Trigonal HfTiBS from first principles

This crystal was built from HfTiCS (P-3m1) by replacing C by B.

How was it computed?
We optimised the atoms and lattice with plane-wave r2SCAN in our DFT code, keeping the symmetry. For comparison we relaxed it with PBEsol (our DFT code).

Computing times, on virtual CPUs of a shared AMD EPYC server
Method | k-points | One run
r2SCAN (our DFT code) | 13×13×3 | 43 s on 1 CPU
PBEsol (our DFT code) | 13×13×3 | 37 s on 1 CPU
MVS (VASP) | 13×13×3 | not given
r2SCAN+SOC (our DFT code) | 13×13×3 | 74 s on 2 CPUs
HSE06 (our DFT code) | 11×11×3 | 58 s on 6 CPUs
HISS (our DFT code) | 11×11×3 | 53 s on 6 CPUs
RPA@r2SCAN (VASP) | n/a | not given
PBEsol+DMFT (w2dynamics) | 14×14×4 | not given
One run is the wall time to compute the 8-atom cell from scratch, at fixed geometry with those k-points, plus any analysis of its bands, orbitals and charges, which differs between methods. The RPA's time for a cell covers about twenty starts of its program, on the primitive cell and several k-meshes, which count as one run. DMFT's k-points and times are for primitive cells, which can have fewer atoms, and one run covers its bands and all the iterations of its loop.

The formation energy's elemental references include the S8 molecule. The resistivity is only the part that phonons cause in a perfect, ordered crystal, by the Boltzmann equation with harmonic phonons and no thermal expansion. In tests, half of 74 compounds measured 1.1 to 2 times r2SCAN's value, or 1.2 to 2.1 times PBEsol's, in part from their defects. A quarter measured more, carbides often several times as much, and a few about a third less than was computed. Spin-orbit coupling is left out, and can matter with Hf: in tests with Ta, W, Re, Ir and Pt, leaving it out put the resistivity 4 to 36% low. The mean over directions is the inverse of the mean conductivity, and is near a polycrystal's value.

What does the calculation predict?
Method | Formation energy (eV/atom) | Volume per atom (Å³) | Resistivity from phonons at 300 K (mean over directions), in μΩ cm | Bulk modulus (GPa)
r2SCAN | −1.275 | 14.60 | 28.3 | n/a
PBEsol | −1.203 | 14.17 | 29.1 | 161

It has no band gap in r2SCAN, and the states at the Fermi level are mainly Ti d and Hf d. It has none in HSE06 or HISS either. Dynamical mean-field theory (PBEsol+DMFT in w2dynamics; U = 4.6 eV and J = 0.57 eV on Ti d; a static U of 3 eV on S p) describes the paramagnet at 600 K. Such results depend on U and J, and some true Mott insulators stay metals. The paramagnet is a Fermi liquid. It has a mass enhancement of 1.1 and no large unscreened d moment.

What is known of its stability?
At 0 K, r2SCAN finds no imaginary vibration in a supercell of 400 atoms. The RPA's numerical error is about 5 meV per atom in a crystal with a clear gap and 15 in one without, or at times three times that, so it doesn't resolve smaller differences. In RPA@r2SCAN (VASP), at the r2SCAN geometry, this crystal's formation energy from the elements is −1.233 eV/atom.

Where are the atoms?
The crystal is trigonal (P-3m1). Its primitive cell in extended XYZ format, in Å:
8
Lattice="3.3902 0 0 -1.6951 2.936 0 0 0 11.7368" pbc="T T T"
B 0 0 0
B 0 0 5.868
S 0 1.957 8.675
S 1.695 0.979 3.062
Ti 0 1.957 4.709
Ti 1.695 0.979 7.028
Hf 0 1.957 1.288
Hf 1.695 0.979 10.449